Relaxed structures: PbZrS3

In PbZrS3, a fraction x of the Zr atoms was replaced by Hf. Every composition used one cell of 20 atoms with 4 of these sites, and the atoms and the lattice relaxed.

PbHfS3 (Pnma), relaxed in LDA (GPAW):
{"group": "Pnma", "cell": {"a": 8.785, "b": 3.689, "c": 13.614}, "sites": [["Hf", "4c", 0.1667, 0.25, 0.0503], ["Pb", "4c", 0.0092, 0.25, 0.6746], ["S", "4c", 0.0129, 0.25, 0.8932], ["S", "4c", 0.1655, 0.25, 0.4885], ["S", "4c", 0.2274, 0.75, 0.7179]]}
